Relaxed structures: GeSi5

A uniaxial stress strained GeSi5 along [0001]. Positive strain is tensile. Indices refer to the conventional cell of the ordered crystal (P3m1). On the cubic axes of the simpler crystal in which Si and Ge aren't told apart, [0001] is of the type <111>. The atoms and the rest of the lattice relaxed, so that the only stress is the imposed one.

GeSi5 (P3m1), -2% uniaxial strain along [0001], relaxed in PBE (VASP):
{"group": "P3m1", "cell": {"a": 3.911, "c": 18.681}, "sites": [["Ge", "1a", 0, 0, 0.8765], ["Ge", "1c", "2/3", "1/3", 0.5414], ["Si", "1a", 0, 0, 0.2485], ["Si", "1a", 0, 0, 0.3739], ["Si", "1a", 0, 0, 0.7483], ["Si", "1b", "1/3", "2/3", 0.0835], ["Si", "1b", "1/3", "2/3", 0.2088], ["Si", "1b", "1/3", "2/3", 0.584], ["Si", "1b", "1/3", "2/3", 0.709], ["Si", "1c", "2/3", "1/3", 0.044], ["Si", "1c", "2/3", "1/3", 0.4133], ["Si", "1c", "2/3", "1/3", 0.919]]}

GeSi5 (P3m1), -1% uniaxial strain along [0001], relaxed in PBE (VASP):
{"group": "P3m1", "cell": {"a": 3.905, "c": 18.872}, "sites": [["Ge", "1a", 0, 0, 0.8762], ["Ge", "1c", "2/3", "1/3", 0.5411], ["Si", "1a", 0, 0, 0.2488], ["Si", "1a", 0, 0, 0.3736], ["Si", "1a", 0, 0, 0.7486], ["Si", "1b", "1/3", "2/3", 0.0838], ["Si", "1b", "1/3", "2/3", 0.2086], ["Si", "1b", "1/3", "2/3", 0.5842], ["Si", "1b", "1/3", "2/3", 0.7087], ["Si", "1c", "2/3", "1/3", 0.0437], ["Si", "1c", "2/3", "1/3", 0.4135], ["Si", "1c", "2/3", "1/3", 0.9193]]}

GeSi5 (P3m1), +1% uniaxial strain along [0001], relaxed in PBE (VASP):
{"group": "P3m1", "cell": {"a": 3.892, "c": 19.253}, "sites": [["Ge", "1a", 0, 0, 0.8758], ["Ge", "1c", "2/3", "1/3", 0.5406], ["Si", "1a", 0, 0, 0.2492], ["Si", "1a", 0, 0, 0.373], ["Si", "1a", 0, 0, 0.7491], ["Si", "1b", "1/3", "2/3", 0.0844], ["Si", "1b", "1/3", "2/3", 0.2081], ["Si", "1b", "1/3", "2/3", 0.5847], ["Si", "1b", "1/3", "2/3", 0.7081], ["Si", "1c", "2/3", "1/3", 0.0432], ["Si", "1c", "2/3", "1/3", 0.414], ["Si", "1c", "2/3", "1/3", 0.9198]]}

GeSi5 (P3m1), +2% uniaxial strain along [0001], relaxed in PBE (VASP):
{"group": "P3m1", "cell": {"a": 3.887, "c": 19.444}, "sites": [["Ge", "1a", 0, 0, 0.8756], ["Ge", "1c", "2/3", "1/3", 0.5404], ["Si", "1a", 0, 0, 0.2494], ["Si", "1a", 0, 0, 0.3728], ["Si", "1a", 0, 0, 0.7493], ["Si", "1b", "1/3", "2/3", 0.0846], ["Si", "1b", "1/3", "2/3", 0.2078], ["Si", "1b", "1/3", "2/3", 0.5849], ["Si", "1b", "1/3", "2/3", 0.7079], ["Si", "1c", "2/3", "1/3", 0.043], ["Si", "1c", "2/3", "1/3", 0.4142], ["Si", "1c", "2/3", "1/3", 0.9201]]}

GeSi5 (P3m1), +2% uniaxial strain along [0001], other dimensions held, relaxed in PBE (VASP):
{"group": "P3m1", "cell": {"a": 3.898, "c": 19.444}, "sites": [["Ge", "1a", 0, 0, 0.8757], ["Ge", "1c", "2/3", "1/3", 0.5405], ["Si", "1a", 0, 0, 0.2494], ["Si", "1a", 0, 0, 0.3728], ["Si", "1a", 0, 0, 0.7492], ["Si", "1b", "1/3", "2/3", 0.0845], ["Si", "1b", "1/3", "2/3", 0.2079], ["Si", "1b", "1/3", "2/3", 0.5848], ["Si", "1b", "1/3", "2/3", 0.708], ["Si", "1c", "2/3", "1/3", 0.0431], ["Si", "1c", "2/3", "1/3", 0.4141], ["Si", "1c", "2/3", "1/3", 0.92]]}
